Relaxed structures: SrO

In SrO, one Sr atom in 16 was replaced by K, Cd or Ba. All runs used one cell of 32 atoms, in which the atoms and the lattice relaxed.

K substituting for Sr in SrO (Fm-3m), 1 in 16, spin-polarized, relaxed in PBEsol (VASP):
{"group": "Im-3m", "cell": {"a": 10.288}, "sites": [["K", "2a", 0, 0, 0], ["O", "8c", 0.25, 0.25, 0.25], ["O", "12d", 0, 0.25, 0.5], ["O", "12e", 0, 0, 0.2616], ["Sr", "6b", 0, 0, 0.5], ["Sr", "24h", 0, 0.2491, 0.2491]]}

Cd substituting for Sr in SrO (Fm-3m), 1 in 16, relaxed in PBEsol (VASP):
{"group": "Im-3m", "cell": {"a": 10.215}, "sites": [["Cd", "2a", 0, 0, 0], ["O", "8c", 0.25, 0.25, 0.25], ["O", "12d", 0, 0.25, 0.5], ["O", "12e", 0, 0, 0.2468], ["Sr", "6b", 0, 0, 0.5], ["Sr", "24h", 0, 0.248, 0.248]]}

Ba substituting for Sr in SrO (Fm-3m), 1 in 16, relaxed in PBEsol (VASP):
{"group": "Im-3m", "cell": {"a": 10.316}, "sites": [["Ba", "2a", 0, 0, 0], ["O", "8c", 0.25, 0.25, 0.25], ["O", "12d", 0, 0.25, 0.5], ["O", "12e", 0, 0, 0.2568], ["Sr", "6b", 0, 0, 0.5], ["Sr", "24h", 0, 0.2514, 0.2514]]}
